Relaxed structures: KPbIrH6

One point defect at a time was put into KPbIrH6: K vacancy; Pb vacancy. The perfect cell has 72 atoms. Its lattice was held, and the atoms relaxed.

KPbIrH6 (P3m1), relaxed in PBEsol:
{"group": "P3m1", "cell": {"a": 5.046, "c": 5.24}, "sites": [["H", "3d", 0.3437, 0.1719, 0.465], ["H", "3d", 0.5181, 0.0363, 0.8376], ["Ir", "1c", "2/3", "1/3", 0.6352], ["K", "1a", 0, 0, 0.9991], ["Pb", "1b", "1/3", "2/3", 0.4686]]}

A neutral K vacancy in KPbIrH6 (P3m1), 72-atom cell, spin-polarized, relaxed in r2SCAN:
{"group": "P3m1", "cell": {"a": 10.211, "c": 10.547}, "sites": [["H", "3d", 0.0894, 0.1789, 0.7676], ["H", "3d", 0.1199, 0.2397, 0.31], ["H", "3d", 0.233, 0.466, 0.0576], ["H", "3d", 0.2406, 0.4812, 0.5785], ["H", "3d", 0.5173, 0.2586, 0.5921], ["H", "3d", 0.5174, 0.2587, 0.0926], ["H", "3d", 0.588, 0.176, 0.776], ["H", "3d", 0.5882, 0.1765, 0.2778], ["H", "6e", 0.0181, 0.2586, 0.5803], ["H", "6e", 0.0229, 0.248, 0.0959], ["H", "6e", 0.0774, 0.4281, 0.2361], ["H", "6e", 0.0881, 0.4125, 0.7643], ["Ir", "1c", "2/3", "1/3", 0.1918], ["Ir", "1c", "2/3", "1/3", 0.6905], ["Ir", "3d", 0.1666, 0.3332, 0.6787], ["Ir", "3d", 0.1765, 0.353, 0.1835], ["K", "1a", 0, 0, 0.5023], ["K", "3d", 0.5017, 0.0033, 0.5027], ["K", "3d", 0.5026, 0.0052, 0.9899], ["Pb", "1b", "1/3", "2/3", 0.2524], ["Pb", "1b", "1/3", "2/3", 0.758], ["Pb", "3d", 0.3251, 0.1625, 0.7661], ["Pb", "3d", 0.3278, 0.1639, 0.2609]]}

A neutral K vacancy in KPbIrH6 (P3m1), 72-atom cell, spin-polarized, relaxed in PBEsol:
{"group": "P3m1", "cell": {"a": 10.093, "c": 10.48}, "sites": [["H", "3d", 0.0893, 0.1787, 0.7711], ["H", "3d", 0.1239, 0.2478, 0.3197], ["H", "3d", 0.2307, 0.4613, 0.0555], ["H", "3d", 0.2407, 0.4813, 0.5761], ["H", "3d", 0.5173, 0.2587, 0.5887], ["H", "3d", 0.5173, 0.2587, 0.0907], ["H", "3d", 0.5855, 0.171, 0.2754], ["H", "3d", 0.5856, 0.1712, 0.7732], ["H", "6e", 0.0178, 0.2585, 0.5795], ["H", "6e", 0.0222, 0.2427, 0.0971], ["H", "6e", 0.0737, 0.4298, 0.2307], ["H", "6e", 0.0856, 0.416, 0.7623], ["Ir", "1c", "2/3", "1/3", 0.1915], ["Ir", "1c", "2/3", "1/3", 0.6892], ["Ir", "3d", 0.1672, 0.3344, 0.6795], ["Ir", "3d", 0.176, 0.3519, 0.1856], ["K", "1a", 0, 0, 0.5045], ["K", "3d", 0.5013, 0.0025, 0.5027], ["K", "3d", 0.5027, 0.0055, 0.9915], ["Pb", "1b", "1/3", "2/3", 0.2578], ["Pb", "1b", "1/3", "2/3", 0.763], ["Pb", "3d", 0.3259, 0.1629, 0.7682], ["Pb", "3d", 0.3267, 0.1634, 0.2667]]}

A neutral Pb vacancy in KPbIrH6 (P3m1), 72-atom cell, relaxed in r2SCAN:
{"group": "P3m1", "cell": {"a": 10.211, "c": 10.547}, "sites": [["H", "3d", 0.1795, 0.0898, 0.6006], ["H", "3d", 0.1876, 0.5938, 0.5491], ["H", "3d", 0.1918, 0.5959, 0.0413], ["H", "3d", 0.2041, 0.102, 0.1086], ["H", "3d", 0.2466, 0.4933, 0.2031], ["H", "3d", 0.2526, 0.5052, 0.7314], ["H", "3d", 0.4942, 0.2471, 0.7738], ["H", "3d", 0.5027, 0.2514, 0.2998], ["H", "6e", 0.2439, 0.0199, 0.2747], ["H", "6e", 0.2595, 0.0129, 0.7864], ["H", "6e", 0.4008, 0.0889, 0.5938], ["H", "6e", 0.4143, 0.0998, 0.091], ["Ir", "1b", "1/3", "2/3", 0.1434], ["Ir", "1b", "1/3", "2/3", 0.6488], ["Ir", "3d", 0.3321, 0.166, 0.6959], ["Ir", "3d", 0.3533, 0.1767, 0.1999], ["K", "1c", "2/3", "1/3", 0.5196], ["K", "1c", "2/3", "1/3", 0.9886], ["K", "3d", 0.1525, 0.305, 0.0075], ["K", "3d", 0.1574, 0.3149, 0.4876], ["Pb", "1a", 0, 0, 0.769], ["Pb", "3d", 0.014, 0.507, 0.7604], ["Pb", "3d", 0.5035, 0.0071, 0.2566]]}

A neutral Pb vacancy in KPbIrH6 (P3m1), 72-atom cell, relaxed in PBEsol:
{"group": "P3m1", "cell": {"a": 10.093, "c": 10.48}, "sites": [["H", "3d", 0.1803, 0.0902, 0.5991], ["H", "3d", 0.1872, 0.5936, 0.5462], ["H", "3d", 0.1902, 0.5951, 0.0409], ["H", "3d", 0.1972, 0.0986, 0.1148], ["H", "3d", 0.2459, 0.4917, 0.2079], ["H", "3d", 0.25, 0.5001, 0.7282], ["H", "3d", 0.4988, 0.2494, 0.7737], ["H", "3d", 0.5188, 0.2594, 0.2862], ["H", "6e", 0.2433, 0.0192, 0.2779], ["H", "6e", 0.2569, 0.0082, 0.7859], ["H", "6e", 0.4019, 0.0896, 0.5932], ["H", "6e", 0.4093, 0.0975, 0.0876], ["Ir", "1b", "1/3", "2/3", 0.1448], ["Ir", "1b", "1/3", "2/3", 0.6481], ["Ir", "3d", 0.3325, 0.1662, 0.6969], ["Ir", "3d", 0.3542, 0.1771, 0.2005], ["K", "1c", "2/3", "1/3", 0.5162], ["K", "1c", "2/3", "1/3", 0.9934], ["K", "3d", 0.1527, 0.3054, 0.0085], ["K", "3d", 0.1578, 0.3156, 0.4907], ["Pb", "1a", 0, 0, 0.7724], ["Pb", "3d", 0.0137, 0.5069, 0.765], ["Pb", "3d", 0.5014, 0.0029, 0.2578]]}
